Monoclinic Fe3IrPt3Ni from first principles

Fe3IrPt3Ni was derived from Fe3CoPt3Ni (P2/m; itself made from FePt by substitution) by replacing Co by Ir.

PBEsol: plane-wave DFT (VASP), gave the structure
MACE-MPA-0: machine-learned potential, relaxed for itself

Computing times, on virtual CPUs of a shared Intel Xeon server
Method | k-points | One run
PBEsol (VASP) | 9×15×5 | 3.4 min on 12 CPUs
MACE-MPA-0 | n/a | under 1 s on 1 CPU
One run is the wall time to compute the 8-atom cell from scratch, at fixed geometry with those k-points, plus any analysis of its bands, orbitals and charges, which differs between methods.

The density of states is a broadened average over interpolated bands, and can be 20% or more from the value at the Fermi level itself. The spins were started parallel, and another order may lie lower.

{"space_group": "P2/m (No. 10)", "abc_angstrom": [4.622, 2.666, 8.725], "angles": [90, 99.69, 90], "sites": [["Fe", "2m", 0.2563, 0, 0.2635], ["Fe", "1c", 0, 0, 0.5], ["Ir", "1d", 0.5, 0, 0], ["Ni", "1h", 0.5, 0.5, 0.5], ["Pt", "1b", 0, 0.5, 0], ["Pt", "2n", 0.2491, 0.5, 0.7383]]}

Property | PBEsol | MACE-MPA-0
Formation energy (eV/atom) | −0.086 | −0.094
Spin moment per atom (μB) | 1.31 | n/a
Volume per atom (Å³) | 13.24 | 13.91
Bulk modulus (GPa) | n/a | 225
Density of states at E_F (states/eV per atom) | 0.78 | n/a

It has no band gap in PBEsol, and the states at the Fermi level are mainly Fe d and Pt d.

At 0 K, MACE-MPA-0 finds no imaginary vibration in a supercell of 64 atoms.